Relaxed structures: Ti2PtNiCu2Al2

In Ti2PtNiCu2Al2, one Ti atom in 8 was replaced by V, Mn or W. All runs used one cell of 32 atoms, in which the atoms and the lattice relaxed.

Ti2PtNiCu2Al2 (P-4m2), relaxed in PBEsol:
{"group": "P-4m2", "cell": {"a": 4.201, "c": 6.092}, "sites": [["Al", "2g", 0, 0.5, 0.7592], ["Cu", "1b", 0.5, 0.5, 0], ["Cu", "1d", 0, 0, 0.5], ["Ni", "1a", 0, 0, 0], ["Pt", "1c", 0.5, 0.5, 0.5], ["Ti", "2g", 0, 0.5, 0.2376]]}

V substituting for Ti in Ti2PtNiCu2Al2 (P-4m2), 1 in 8, relaxed in PBEsol:
32
Lattice="0 8.3872 0 -8.3901 0 0 4.195 4.1936 6.076" pbc="T T T"
Ni -4.195 0.011 0.002
Ni 0 0.039 0.027
Cu -6.293 2.097 0.007
Cu -2.097 2.097 0.007
Ni -4.195 4.183 0.002
Ni 0 4.155 0.027
Cu -6.291 6.29 0.011
Cu -2.099 6.29 0.011
V 0 2.097 1.423
Ti -4.195 6.29 1.444
Ti 0 6.29 1.446
Ti -4.195 2.097 1.454
Al -6.299 4.189 1.462
Al -2.091 4.189 1.462
Al -6.299 8.392 1.462
Al -2.091 8.392 1.462
Pt -2.061 2.097 3.017
Pt 2.061 2.097 3.017
Cu -4.195 4.211 3.028
Cu 0 4.162 3.021
Pt -2.097 6.29 3.044
Pt 2.097 6.29 3.044
Cu -4.195 8.369 3.028
Cu 0 8.419 3.021
Ti -2.1 4.188 4.629
Ti 2.1 4.188 4.629
Al -4.195 6.29 4.626
Al 0 6.29 4.61
Ti -2.1 8.392 4.629
Ti 2.1 8.392 4.629
Al -4.195 10.484 4.603
Al 0 10.484 4.624

V substituting for Ti in Ti2PtNiCu2Al2 (P-4m2), 1 in 8, relaxed in r2SCAN:
32
Lattice="0 8.4249 0 -8.4272 0 0 4.2136 4.2124 6.0909" pbc="T T T"
Ni -4.214 0.01 0.002
Ni 0 0.047 0.032
Cu -6.33 2.106 0.011
Cu -2.097 2.106 0.011
Ni -4.214 4.202 0.002
Ni 0 4.165 0.032
Cu -6.317 6.319 0.01
Cu -2.111 6.319 0.01
V 0 2.106 1.429
Ti -4.214 6.319 1.448
Ti 0 6.319 1.448
Ti -4.214 2.106 1.453
Al -6.325 4.21 1.468
Al -2.103 4.21 1.468
Al -6.325 8.428 1.468
Al -2.103 8.428 1.468
Pt -2.07 2.106 3.023
Pt 2.07 2.106 3.023
Cu -4.214 4.227 3.035
Cu 0 4.18 3.023
Cu -4.214 8.41 3.035
Cu 0 8.458 3.023
Pt -2.104 6.319 3.053
Pt 2.104 6.319 3.053
Ti -2.107 4.208 4.642
Ti 2.107 4.208 4.642
Al -4.214 6.319 4.63
Al 0 6.319 4.622
Ti -2.107 8.429 4.642
Ti 2.107 8.429 4.642
Al -4.214 10.531 4.614
Al 0 10.531 4.633

Mn substituting for Ti in Ti2PtNiCu2Al2 (P-4m2), 1 in 8, spin-polarized, relaxed in PBEsol:
32
Lattice="0 8.3857 0 -8.3706 0 0 4.1853 4.1928 6.0948" pbc="T T T"
Ni -4.185 0.02 0.016
Cu -6.281 2.096 0.021
Cu -2.089 2.096 0.021
Ni -4.185 4.173 0.016
Cu -6.304 6.289 0.007
Cu -2.067 6.289 0.007
Mn 0 2.096 1.404
Ti -4.185 6.289 1.44
Ti -4.185 2.096 1.467
Al -6.29 4.183 1.468
Al -2.08 4.183 1.468
Ti 0 6.289 1.468
Al -6.29 8.396 1.468
Al -2.08 8.396 1.468
Cu 0 4.127 3.007
Cu -4.185 4.227 3.047
Cu -4.185 8.351 3.047
Cu 0 8.451 3.007
Pt -6.272 6.289 3.052
Pt -2.099 6.289 3.052
Pt -2.095 10.482 3.069
Pt 2.095 10.482 3.069
Ti -2.084 4.194 4.645
Ti 2.084 4.194 4.645
Al 0 6.289 4.621
Ti -2.084 8.385 4.645
Ti 2.084 8.385 4.645
Al -4.185 10.482 4.6
Al -4.185 6.289 4.662
Al 0 10.482 4.653
Ni -4.185 8.449 6.061
Ni -4.185 12.516 6.061

Mn substituting for Ti in Ti2PtNiCu2Al2 (P-4m2), 1 in 8, spin-polarized, relaxed in r2SCAN:
32
Lattice="0 8.442 0 -8.4271 0 0 4.2135 4.221 6.1026" pbc="T T T"
Ni -4.214 0.01 0.012
Cu -6.318 2.111 0.013
Cu -2.109 2.111 0.013
Ni -4.214 4.211 0.012
Cu -6.342 6.332 0
Cu -2.085 6.332 0
Mn 0 2.111 1.425
Ti -4.214 6.332 1.441
Ti -4.214 2.111 1.463
Al -6.331 4.212 1.474
Al -2.096 4.212 1.474
Ti 0 6.332 1.461
Al -6.331 8.452 1.474
Al -2.096 8.452 1.474
Cu 0 4.193 3.036
Cu 0 8.47 3.036
Cu -4.214 4.244 3.054
Pt -6.314 6.332 3.051
Pt -2.114 6.332 3.051
Cu -4.214 8.419 3.054
Pt -6.288 10.553 3.087
Pt -2.139 10.553 3.087
Al 0 6.332 4.629
Al -4.214 10.553 4.612
Al 0 10.553 4.639
Ti -2.101 4.223 4.652
Ti 2.101 4.223 4.652
Al -4.214 6.332 4.655
Ti -2.101 8.44 4.652
Ti 2.101 8.44 4.652
Ni -4.214 8.522 6.052
Ni -4.214 12.583 6.052

W substituting for Ti in Ti2PtNiCu2Al2 (P-4m2), 1 in 8, relaxed in PBEsol:
32
Lattice="0 8.3945 0 -8.4208 0 0 4.2104 4.1972 6.0905" pbc="T T T"
Ni -4.21 0.021 0.001
Ni 0 0.017 0.02
Ni -4.21 4.176 0.001
Ni 0 4.18 0.02
Cu -6.311 6.296 0.024
Cu -2.109 6.296 0.024
W 0 2.099 1.396
Ti -4.21 6.296 1.445
Ti 0 6.296 1.446
Ti -4.21 2.099 1.479
Al -6.324 4.189 1.465
Al -2.097 4.189 1.465
Al -6.324 8.403 1.465
Al -2.097 8.403 1.465
Pt -2.073 2.099 3.044
Pt 2.073 2.099 3.044
Cu -4.21 4.231 3.024
Pt -6.304 6.296 3.044
Pt -2.117 6.296 3.044
Cu -4.21 8.361 3.024
Cu 0 4.188 3.083
Cu 0 8.403 3.083
Ti -2.124 4.186 4.64
Ti 2.124 4.186 4.64
Al -4.21 6.296 4.634
Al 0 6.296 4.593
Ti -2.124 8.406 4.64
Ti 2.124 8.406 4.64
Al -4.21 10.493 4.615
Al 0 10.493 4.65
Cu -2.013 6.296 6.055
Cu 2.013 6.296 6.055

W substituting for Ti in Ti2PtNiCu2Al2 (P-4m2), 1 in 8, relaxed in r2SCAN:
32
Lattice="0 8.4299 0 -8.4571 0 0 4.2285 4.215 6.107" pbc="T T T"
Ni -4.229 0.018 0.001
Ni 0 0.026 0.022
Ni -4.229 4.197 0.001
Ni 0 4.189 0.022
Cu -6.334 6.322 0.024
Cu -2.123 6.322 0.024
W 0 2.107 1.401
Ti -4.229 6.322 1.449
Ti 0 6.322 1.447
Ti -4.229 2.107 1.479
Al -6.351 4.207 1.471
Al -2.106 4.207 1.471
Al -6.351 8.437 1.471
Al -2.106 8.437 1.471
Cu -4.229 4.246 3.031
Cu -4.229 8.398 3.031
Pt -2.084 2.107 3.051
Pt 2.084 2.107 3.051
Cu 0 4.209 3.089
Pt -6.333 6.322 3.053
Pt -2.124 6.322 3.053
Cu 0 8.436 3.089
Al -4.229 6.322 4.643
Al 0 6.322 4.609
Al -4.229 10.537 4.628
Ti -2.132 4.204 4.653
Ti 2.132 4.204 4.653
Ti -2.132 8.441 4.653
Ti 2.132 8.441 4.653
Al 0 10.537 4.656
Cu -2.029 6.322 6.074
Cu 2.029 6.322 6.074
